Relaxed structures: MoRuAu

In MoRuAu, every Au atom was replaced by Ag or Hg. Each began in the structure of MoRuAu, and the atoms and the lattice relaxed within its symmetry.

MoRuAu (I4mm), relaxed in PBEsol (our DFT code):
{"group": "I4mm", "cell": {"a": 3.262, "c": 8.664}, "sites": [["Au", "2a", 0, 0, 0.3188], ["Mo", "2a", 0, 0, 0.0009], ["Ru", "2a", 0, 0, 0.6375]]}

MoRuAu (I4mm), relaxed in LDA (GPAW):
{"group": "I4mm", "cell": {"a": 3.239, "c": 8.654}, "sites": [["Au", "2a", 0, 0, 0.3188], ["Mo", "2a", 0, 0, 0.0017], ["Ru", "2a", 0, 0, 0.6367]]}

MoRuAu (I4mm), relaxed in OFR2 (VASP):
{"group": "I4mm", "cell": {"a": 3.271, "c": 8.68}, "sites": [["Au", "2a", 0, 0, 0.3189], ["Mo", "2a", 0, 0, 0.0014], ["Ru", "2a", 0, 0, 0.6369]]}

MoRuAu (I4mm), relaxed in LAK (VASP):
{"group": "I4mm", "cell": {"a": 3.318, "c": 8.987}, "sites": [["Au", "2a", 0, 0, 0.3197], ["Mo", "2a", 0, 0, 0.0043], ["Ru", "2a", 0, 0, 0.6332]]}

MoRuAu (I4mm), relaxed in HSE06 (our DFT code):
{"group": "I4mm", "cell": {"a": 3.251, "c": 8.794}, "sites": [["Au", "2a", 0, 0, 0.3192], ["Mo", "2a", 0, 0, 0.004], ["Ru", "2a", 0, 0, 0.6341]]}

MoRuAu (I4mm), relaxed in HSE12s (our DFT code):
{"group": "I4mm", "cell": {"a": 3.226, "c": 8.893}, "sites": [["Au", "2a", 0, 0, 0.3192], ["Mo", "2a", 0, 0, 0.0046], ["Ru", "2a", 0, 0, 0.6333]]}

MoRuAu (I4mm), relaxed in optB88-vdW (CP2K):
{"group": "I4mm", "cell": {"a": 3.315, "c": 8.814}, "sites": [["Au", "2a", 0, 0, 0.319], ["Mo", "2a", 0, 0, 0.0021], ["Ru", "2a", 0, 0, 0.6361]]}

MoRuAg (I4mm), relaxed in PBEsol (our DFT code):
{"group": "I4mm", "cell": {"a": 2.857, "c": 11.29}, "sites": [["Ag", "2a", 0, 0, 0.317], ["Mo", "2a", 0, 0, 0.0019], ["Ru", "2a", 0, 0, 0.6384]]}

MoRuAg (I4mm), relaxed in LDA (GPAW):
{"group": "I4mm", "cell": {"a": 2.824, "c": 11.227}, "sites": [["Ag", "2a", 0, 0, 0.317], ["Mo", "2a", 0, 0, 0.0012], ["Ru", "2a", 0, 0, 0.639]]}

MoRuAg (I4mm), relaxed in OFR2 (VASP):
{"group": "I4mm", "cell": {"a": 2.864, "c": 11.324}, "sites": [["Ag", "2a", 0, 0, 0.3169], ["Mo", "2a", 0, 0, 0.0021], ["Ru", "2a", 0, 0, 0.6383]]}

MoRuAg (I4mm), relaxed in LAK (VASP):
{"group": "I4mm", "cell": {"a": 2.968, "c": 11.586}, "sites": [["Ag", "2a", 0, 0, 0.3171], ["Mo", "2a", 0, 0, 0.0072], ["Ru", "2a", 0, 0, 0.6329]]}

MoRuAg (I4mm), relaxed in HSE06 (our DFT code):
{"group": "I4mm", "cell": {"a": 2.871, "c": 11.455}, "sites": [["Ag", "2a", 0, 0, 0.3168], ["Mo", "2a", 0, 0, 0.0054], ["Ru", "2a", 0, 0, 0.635]]}

MoRuAg (I4mm), relaxed in HSE12s (our DFT code):
{"group": "I4mm", "cell": {"a": 2.862, "c": 11.485}, "sites": [["Ag", "2a", 0, 0, 0.3168], ["Mo", "2a", 0, 0, 0.0058], ["Ru", "2a", 0, 0, 0.6346]]}

MoRuAg (I4mm), relaxed in optB88-vdW (CP2K):
{"group": "I4mm", "cell": {"a": 2.919, "c": 11.515}, "sites": [["Ag", "2a", 0, 0, 0.317], ["Mo", "2a", 0, 0, 0.0036], ["Ru", "2a", 0, 0, 0.6365]]}

MoRuHg (I4mm), relaxed in PBEsol (our DFT code):
{"group": "I4mm", "cell": {"a": 2.926, "c": 11.438}, "sites": [["Hg", "2a", 0, 0, 0.3167], ["Mo", "2a", 0, 0, 0.0064], ["Ru", "2a", 0, 0, 0.6341]]}

MoRuHg (I4mm), relaxed in LDA (GPAW):
{"group": "I4mm", "cell": {"a": 2.9, "c": 11.383}, "sites": [["Hg", "2a", 0, 0, 0.3167], ["Mo", "2a", 0, 0, 0.0062], ["Ru", "2a", 0, 0, 0.6343]]}

MoRuHg (I4mm), relaxed in OFR2 (VASP):
{"group": "I4mm", "cell": {"a": 2.935, "c": 11.511}, "sites": [["Hg", "2a", 0, 0, 0.3168], ["Mo", "2a", 0, 0, 0.0069], ["Ru", "2a", 0, 0, 0.6335]]}

MoRuHg (I4mm), relaxed in LAK (VASP):
{"group": "I4mm", "cell": {"a": 3.013, "c": 11.848}, "sites": [["Hg", "2a", 0, 0, 0.3179], ["Mo", "2a", 0, 0, 0.0094], ["Ru", "2a", 0, 0, 0.6299]]}

MoRuHg (I4mm), relaxed in HSE06 (our DFT code):
{"group": "I4mm", "cell": {"a": 2.926, "c": 11.582}, "sites": [["Hg", "2a", 0, 0, 0.3168], ["Mo", "2a", 0, 0, 0.0082], ["Ru", "2a", 0, 0, 0.6322]]}

MoRuHg (I4mm), relaxed in HSE12s (our DFT code):
{"group": "I4mm", "cell": {"a": 2.924, "c": 11.566}, "sites": [["Hg", "2a", 0, 0, 0.3168], ["Mo", "2a", 0, 0, 0.0089], ["Ru", "2a", 0, 0, 0.6315]]}

MoRuHg (I4mm), relaxed in optB88-vdW (CP2K):
{"group": "I4mm", "cell": {"a": 2.985, "c": 11.722}, "sites": [["Hg", "2a", 0, 0, 0.3169], ["Mo", "2a", 0, 0, 0.0078], ["Ru", "2a", 0, 0, 0.6325]]}

MoRuHg (I4mm), held on the lattice of MoRuAu, relaxed in r2SCAN (our DFT code):
{"group": "I4mm", "cell": {"a": 3.279, "c": 8.758}, "sites": [["Hg", "2a", 0, 0, 0.3179], ["Mo", "2a", 0, 0, 0.001], ["Ru", "2a", 0, 0, 0.6382]]}

MoRuHg (I4mm), held on the lattice of MoRuAu, relaxed in PBEsol (our DFT code):
{"group": "I4mm", "cell": {"a": 3.263, "c": 8.664}, "sites": [["Hg", "2a", 0, 0, 0.3178], ["Mo", "2a", 0, 0, 0.9995], ["Ru", "2a", 0, 0, 0.6399]]}

MoRuHg (I4mm), held on the lattice of MoRuAu, relaxed in LDA (GPAW):
{"group": "I4mm", "cell": {"a": 3.239, "c": 8.656}, "sites": [["Hg", "2a", 0, 0, 0.3177], ["Mo", "2a", 0, 0, 0.9999], ["Ru", "2a", 0, 0, 0.6396]]}

MoRuHg (I4mm), held on the lattice of MoRuAu, relaxed in OFR2 (VASP):
{"group": "I4mm", "cell": {"a": 3.271, "c": 8.68}, "sites": [["Hg", "2a", 0, 0, 0.3179], ["Mo", "2a", 0, 0, 0.0002], ["Ru", "2a", 0, 0, 0.6391]]}

MoRuHg (I4mm), held on the lattice of MoRuAu, relaxed in LAK (VASP):
{"group": "I4mm", "cell": {"a": 3.318, "c": 8.982}, "sites": [["Hg", "2a", 0, 0, 0.3184], ["Mo", "2a", 0, 0, 0.0036], ["Ru", "2a", 0, 0, 0.6352]]}

MoRuHg (I4mm), held on the lattice of MoRuAu, relaxed in HSE06 (our DFT code):
{"group": "I4mm", "cell": {"a": 3.253, "c": 8.787}, "sites": [["Hg", "2a", 0, 0, 0.318], ["Mo", "2a", 0, 0, 0.0022], ["Ru", "2a", 0, 0, 0.637]]}

MoRuHg (I4mm), held on the lattice of MoRuAu, relaxed in HSE12s (our DFT code):
{"group": "I4mm", "cell": {"a": 3.227, "c": 8.889}, "sites": [["Hg", "2a", 0, 0, 0.3179], ["Mo", "2a", 0, 0, 0.0039], ["Ru", "2a", 0, 0, 0.6354]]}

MoRuHg (I4mm), held on the lattice of MoRuAu, relaxed in optB88-vdW (CP2K):
{"group": "I4mm", "cell": {"a": 3.315, "c": 8.813}, "sites": [["Hg", "2a", 0, 0, 0.318], ["Mo", "2a", 0, 0, 0.0012], ["Ru", "2a", 0, 0, 0.638]]}
